Relaxed structures: ZrNi5As

In ZrNi5As, one As atom in 4 was replaced by Ga or Sn. All runs used one cell of 28 atoms, in which the atoms and the lattice relaxed.

ZrNi5As (P4/mmm), relaxed in r2SCAN+SOC:
{"group": "P4/mmm", "cell": {"a": 3.733, "c": 6.56}, "sites": [["As", "1d", 0.5, 0.5, 0.5], ["Ni", "1c", 0.5, 0.5, 0], ["Ni", "4i", 0, 0.5, 0.2848], ["Zr", "1a", 0, 0, 0]]}

ZrNi5As (P4/mmm), relaxed in HSE06:
{"group": "P4/mmm", "cell": {"a": 3.732, "c": 6.504}, "sites": [["As", "1d", 0.5, 0.5, 0.5], ["Ni", "1c", 0.5, 0.5, 0], ["Ni", "4i", 0, 0.5, 0.2849], ["Zr", "1a", 0, 0, 0]]}

ZrNi5As (P4/mmm), relaxed in HISS:
{"group": "P4/mmm", "cell": {"a": 3.762, "c": 6.311}, "sites": [["As", "1d", 0.5, 0.5, 0.5], ["Ni", "1c", 0.5, 0.5, 0], ["Ni", "4i", 0, 0.5, 0.285], ["Zr", "1a", 0, 0, 0]]}

Ga substituting for As in ZrNi5As (P4/mmm), 1 in 4, relaxed in r2SCAN:
{"group": "I4/mmm", "cell": {"a": 7.471, "c": 13.08}, "sites": [["As", "2a", 0, 0, 0], ["As", "4c", 0, 0.5, 0], ["Ga", "2b", 0, 0, 0.5], ["Ni", "4d", 0, 0.5, 0.25], ["Ni", "4e", 0, 0, 0.2522], ["Ni", "16n", 0, 0.2498, 0.108], ["Ni", "16n", 0, 0.2529, 0.3909], ["Zr", "8f", 0.25, 0.25, 0.25]]}

Ga substituting for As in ZrNi5As (P4/mmm), 1 in 4, relaxed in PBEsol:
{"group": "I4/mmm", "cell": {"a": 7.439, "c": 13.003}, "sites": [["As", "2a", 0, 0, 0], ["As", "4c", 0, 0.5, 0], ["Ga", "2b", 0, 0, 0.5], ["Ni", "4d", 0, 0.5, 0.25], ["Ni", "4e", 0, 0, 0.2518], ["Ni", "16n", 0, 0.2498, 0.1079], ["Ni", "16n", 0, 0.2527, 0.3907], ["Zr", "8f", 0.25, 0.25, 0.25]]}

Ga substituting for As in ZrNi5As (P4/mmm), 1 in 4, relaxed in r2SCAN+SOC:
{"group": "I4/mmm", "cell": {"a": 7.472, "c": 13.076}, "sites": [["As", "2a", 0, 0, 0], ["As", "4c", 0, 0.5, 0], ["Ga", "2b", 0, 0, 0.5], ["Ni", "4d", 0, 0.5, 0.25], ["Ni", "4e", 0, 0, 0.2522], ["Ni", "16n", 0, 0.2498, 0.108], ["Ni", "16n", 0, 0.2529, 0.391], ["Zr", "8f", 0.25, 0.25, 0.25]]}

Ga substituting for As in ZrNi5As (P4/mmm), 1 in 4, relaxed in HSE06:
{"group": "I4/mmm", "cell": {"a": 7.478, "c": 12.958}, "sites": [["As", "2a", 0, 0, 0], ["As", "4c", 0, 0.5, 0], ["Ga", "2b", 0, 0, 0.5], ["Ni", "4d", 0, 0.5, 0.25], ["Ni", "4e", 0, 0, 0.2512], ["Ni", "16n", 0, 0.2499, 0.108], ["Ni", "16n", 0, 0.2533, 0.3903], ["Zr", "8f", 0.25, 0.25, 0.25]]}

Ga substituting for As in ZrNi5As (P4/mmm), 1 in 4, relaxed in HISS:
{"group": "I4/mmm", "cell": {"a": 7.465, "c": 12.823}, "sites": [["As", "2a", 0, 0, 0], ["As", "4c", 0, 0.5, 0], ["Ga", "2b", 0, 0, 0.5], ["Ni", "4d", 0, 0.5, 0.25], ["Ni", "4e", 0, 0, 0.2511], ["Ni", "16n", 0, 0.2497, 0.1076], ["Ni", "16n", 0, 0.2535, 0.3907], ["Zr", "8f", 0.25, 0.25, 0.25]]}

Sn substituting for As in ZrNi5As (P4/mmm), 1 in 4, relaxed in r2SCAN:
{"group": "I4/mmm", "cell": {"a": 7.501, "c": 13.287}, "sites": [["As", "2a", 0, 0, 0], ["As", "4c", 0, 0.5, 0], ["Ni", "4d", 0, 0.5, 0.25], ["Ni", "4e", 0, 0, 0.2522], ["Ni", "16n", 0, 0.2487, 0.1085], ["Ni", "16n", 0, 0.2618, 0.3865], ["Sn", "2b", 0, 0, 0.5], ["Zr", "8f", 0.25, 0.25, 0.25]]}

Sn substituting for As in ZrNi5As (P4/mmm), 1 in 4, relaxed in PBEsol:
{"group": "I4/mmm", "cell": {"a": 7.463, "c": 13.221}, "sites": [["As", "2a", 0, 0, 0], ["As", "4c", 0, 0.5, 0], ["Ni", "4d", 0, 0.5, 0.25], ["Ni", "4e", 0, 0, 0.2517], ["Ni", "16n", 0, 0.2488, 0.1084], ["Ni", "16n", 0, 0.2614, 0.3862], ["Sn", "2b", 0, 0, 0.5], ["Zr", "8f", 0.25, 0.25, 0.25]]}

Sn substituting for As in ZrNi5As (P4/mmm), 1 in 4, relaxed in r2SCAN+SOC:
{"group": "I4/mmm", "cell": {"a": 7.502, "c": 13.286}, "sites": [["As", "2a", 0, 0, 0], ["As", "4c", 0, 0.5, 0], ["Ni", "4d", 0, 0.5, 0.25], ["Ni", "4e", 0, 0, 0.2522], ["Ni", "16n", 0, 0.2487, 0.1085], ["Ni", "16n", 0, 0.2618, 0.3865], ["Sn", "2b", 0, 0, 0.5], ["Zr", "8f", 0.25, 0.25, 0.25]]}

Sn substituting for As in ZrNi5As (P4/mmm), 1 in 4, relaxed in HSE06:
{"group": "I4/mmm", "cell": {"a": 7.505, "c": 13.155}, "sites": [["As", "2a", 0, 0, 0], ["As", "4c", 0, 0.5, 0], ["Ni", "4d", 0, 0.5, 0.25], ["Ni", "4e", 0, 0, 0.2516], ["Ni", "16n", 0, 0.249, 0.1082], ["Ni", "16n", 0, 0.2619, 0.3864], ["Sn", "2b", 0, 0, 0.5], ["Zr", "8f", 0.25, 0.25, 0.25]]}

Sn substituting for As in ZrNi5As (P4/mmm), 1 in 4, relaxed in HISS:
{"group": "I4/mmm", "cell": {"a": 7.494, "c": 13.016}, "sites": [["As", "2a", 0, 0, 0], ["As", "4c", 0, 0.5, 0], ["Ni", "4d", 0, 0.5, 0.25], ["Ni", "4e", 0, 0, 0.2517], ["Ni", "16n", 0, 0.2488, 0.1076], ["Ni", "16n", 0, 0.2622, 0.3871], ["Sn", "2b", 0, 0, 0.5], ["Zr", "8f", 0.25, 0.25, 0.25]]}
